Relaxed structures: YRuRh2C

In YRuRh2C, every Ru atom was replaced by Cu or Ir. Each began in the structure of YRuRh2C, and the atoms and the lattice relaxed within its symmetry.

YRuRh2C (P4/mmm), relaxed in MS1 (VASP):
{"group": "P4/mmm", "cell": {"a": 4.161, "c": 4.105}, "sites": [["C", "1d", 0.5, 0.5, 0.5], ["Rh", "2e", 0, 0.5, 0.5], ["Ru", "1c", 0.5, 0.5, 0], ["Y", "1a", 0, 0, 0]]}

YCuRh2C (P4/mmm), unstable to distortion according to a learned potential, relaxed in PBEsol (our DFT code):
{"group": "P4/mmm", "cell": {"a": 4.131, "c": 4.068}, "sites": [["C", "1d", 0.5, 0.5, 0.5], ["Cu", "1c", 0.5, 0.5, 0], ["Rh", "2e", 0, 0.5, 0.5], ["Y", "1a", 0, 0, 0]]}

YCuRh2C (P4/mmm), unstable to distortion according to a learned potential, relaxed in MS1 (VASP):
{"group": "P4/mmm", "cell": {"a": 4.129, "c": 4.166}, "sites": [["C", "1d", 0.5, 0.5, 0.5], ["Cu", "1c", 0.5, 0.5, 0], ["Rh", "2e", 0, 0.5, 0.5], ["Y", "1a", 0, 0, 0]]}

YCuRh2C (P4/mmm), unstable to distortion according to a learned potential, relaxed in r2SCAN+D3(BJ)-ATM (our DFT code):
{"group": "P4/mmm", "cell": {"a": 4.164, "c": 4.057}, "sites": [["C", "1d", 0.5, 0.5, 0.5], ["Cu", "1c", 0.5, 0.5, 0], ["Rh", "2e", 0, 0.5, 0.5], ["Y", "1a", 0, 0, 0]]}

YIrRh2C (P4/mmm), relaxed in PBEsol (our DFT code):
{"group": "P4/mmm", "cell": {"a": 4.178, "c": 4.057}, "sites": [["C", "1d", 0.5, 0.5, 0.5], ["Ir", "1c", 0.5, 0.5, 0], ["Rh", "2e", 0, 0.5, 0.5], ["Y", "1a", 0, 0, 0]]}

YIrRh2C (P4/mmm), relaxed in MS1 (VASP):
{"group": "P4/mmm", "cell": {"a": 4.217, "c": 4.045}, "sites": [["C", "1d", 0.5, 0.5, 0.5], ["Ir", "1c", 0.5, 0.5, 0], ["Rh", "2e", 0, 0.5, 0.5], ["Y", "1a", 0, 0, 0]]}

YIrRh2C (P4/mmm), relaxed in r2SCAN+D3(BJ)-ATM (our DFT code):
{"group": "P4/mmm", "cell": {"a": 4.209, "c": 4.055}, "sites": [["C", "1d", 0.5, 0.5, 0.5], ["Ir", "1c", 0.5, 0.5, 0], ["Rh", "2e", 0, 0.5, 0.5], ["Y", "1a", 0, 0, 0]]}
